Relaxed structures: AlTe

In a sheet of AlTe, a fraction x of the Te atoms was replaced by Se. Every composition used one cell of 12 atoms with 6 of these sites, and the atoms and the in-plane lattice relaxed.

A sheet of AlTe, relaxed in r2SCAN (VASP):
12
Lattice="12.0523 -0.0045 0 -0.6979 4.0463 0 0 0 18.6947" pbc="T T F"
Te 5.048 2.954 6.528
Te 1.793 0.309 7.368
Te 8.941 1.542 7.501
Al 4.374 0.754 7.902
Al 7.054 3.3 8.251
Al 0.861 2.232 9.003
Al 10.493 1.81 9.692
Al 4.3 0.742 10.444
Al 6.98 3.287 10.792
Te 2.413 2.5 11.193
Te 9.561 3.732 11.327
Te 6.307 1.088 12.167

A sheet of AlTe, relaxed in PBEsol (VASP):
12
Lattice="11.8826 -0.0179 0 -0.6926 4.0154 0 0 0 18.6947" pbc="T T F"
Te 4.976 2.926 6.45
Te 1.772 0.306 7.346
Te 8.773 1.513 7.529
Al 4.347 0.75 7.867
Al 6.876 3.253 8.282
Al 0.861 2.216 8.996
Al 10.329 1.782 9.699
Al 4.314 0.744 10.412
Al 6.843 3.248 10.828
Te 2.417 2.484 11.165
Te 9.418 3.692 11.349
Te 6.214 1.072 12.245

A sheet of Al6Te5Se, relaxed in r2SCAN (VASP):
12
Lattice="11.8945 -0.0061 0 -0.6893 3.9965 0 0 0 18.6583" pbc="T T F"
Se 4.973 2.915 6.756
Te 1.849 0.319 7.254
Te 8.726 1.505 7.45
Al 4.398 0.759 7.891
Al 6.859 3.241 8.27
Al 0.87 2.208 8.887
Al 10.347 1.785 9.586
Al 4.274 0.737 10.432
Al 6.883 3.245 10.813
Te 2.351 2.463 11.13
Te 9.479 3.693 11.26
Te 6.222 1.073 12.222

A sheet of Al6Te5Se, relaxed in PBEsol (VASP):
12
Lattice="11.6968 -0.0287 0 -0.6855 3.9741 0 0 0 18.6583" pbc="T T F"
Se 4.889 2.889 6.657
Te 1.803 0.311 7.223
Te 8.522 1.47 7.506
Al 4.35 0.75 7.823
Al 6.643 3.192 8.326
Al 0.865 2.195 8.876
Al 10.156 1.752 9.609
Al 4.312 0.744 10.373
Al 6.729 3.207 10.872
Te 2.376 2.456 11.076
Te 9.318 3.653 11.297
Te 6.106 1.053 12.311

A sheet of Al2TeSe, relaxed in r2SCAN (VASP):
12
Lattice="11.6089 0.0017 0 -0.6702 3.8858 0 0 0 18.5539" pbc="T T F"
Se 4.869 2.841 6.618
Te 1.702 0.293 7.296
Te 8.644 1.491 7.426
Al 4.282 0.739 7.794
Al 6.716 3.159 8.186
Al 0.881 2.153 9.029
Al 10.067 1.736 9.717
Al 4.149 0.716 10.329
Al 6.728 3.161 10.726
Se 2.434 2.42 10.923
Se 9.114 3.573 11.106
Te 6.047 1.043 12.173

A sheet of Al2TeSe, relaxed in PBEsol (VASP):
12
Lattice="11.4059 -0.0237 0 -0.667 3.867 0 0 0 18.5539" pbc="T T F"
Se 4.787 2.817 6.517
Te 1.644 0.284 7.263
Te 8.44 1.456 7.487
Al 4.222 0.728 7.716
Al 6.494 3.111 8.242
Al 0.878 2.143 9.018
Al 9.874 1.703 9.746
Al 4.189 0.722 10.261
Al 6.57 3.124 10.786
Se 2.462 2.416 10.872
Se 8.951 3.535 11.16
Te 5.923 1.022 12.257

A sheet of Al6TeSe5, relaxed in r2SCAN (VASP):
12
Lattice="11.3962 0.023 0 -0.6508 3.773 0 0 0 18.4495" pbc="T T F"
Se 4.77 2.765 6.553
Se 1.814 0.313 7.387
Se 8.313 1.434 7.511
Al 4.186 0.722 7.797
Al 6.585 3.078 8.154
Al 0.859 2.091 8.815
Al 9.815 1.693 9.456
Al 4.216 0.727 10.34
Al 6.604 3.082 10.685
Se 9 3.495 10.948
Te 2.261 2.333 11.114
Se 6.05 1.044 11.936

A sheet of Al6TeSe5, relaxed in PBEsol (VASP):
12
Lattice="11.1828 -0.0091 0 -0.6492 3.764 0 0 0 18.4495" pbc="T T F"
Se 4.688 2.747 6.449
Se 1.746 0.301 7.316
Se 8.057 1.39 7.605
Al 4.113 0.709 7.692
Al 6.312 3.027 8.257
Al 0.848 2.084 8.781
Al 9.609 1.657 9.49
Al 4.282 0.739 10.238
Al 6.465 3.053 10.796
Te 2.307 2.336 11.012
Se 8.854 3.465 11.013
Se 5.921 1.021 12.048

A sheet of AlSe, relaxed in r2SCAN (VASP):
12
Lattice="11.2483 0.0287 0 -0.6403 3.7124 0 0 0 18.3974" pbc="T T F"
Se 4.769 2.734 6.475
Se 1.766 0.305 7.36
Se 8.287 1.429 7.541
Al 4.151 0.716 7.714
Al 6.529 3.037 8.15
Al 0.893 2.065 8.849
Al 9.715 1.676 9.548
Al 4.079 0.704 10.247
Al 6.457 3.025 10.683
Se 2.321 2.312 10.857
Se 8.842 3.437 11.038
Se 5.839 1.007 11.922

A sheet of AlSe, relaxed in PBEsol (VASP):
12
Lattice="11.0415 -0.002 0 -0.6387 3.7027 0 0 0 18.3974" pbc="T T F"
Se 4.695 2.716 6.375
Se 1.703 0.294 7.297
Al 4.082 0.704 7.614
Se 8.047 1.388 7.621
Al 6.268 2.988 8.24
Al 0.887 2.059 8.821
Al 9.516 1.641 9.576
Al 4.135 0.713 10.157
Se 2.356 2.313 10.777
Al 6.321 2.997 10.784
Se 8.7 3.407 11.1
Se 5.708 0.985 12.023
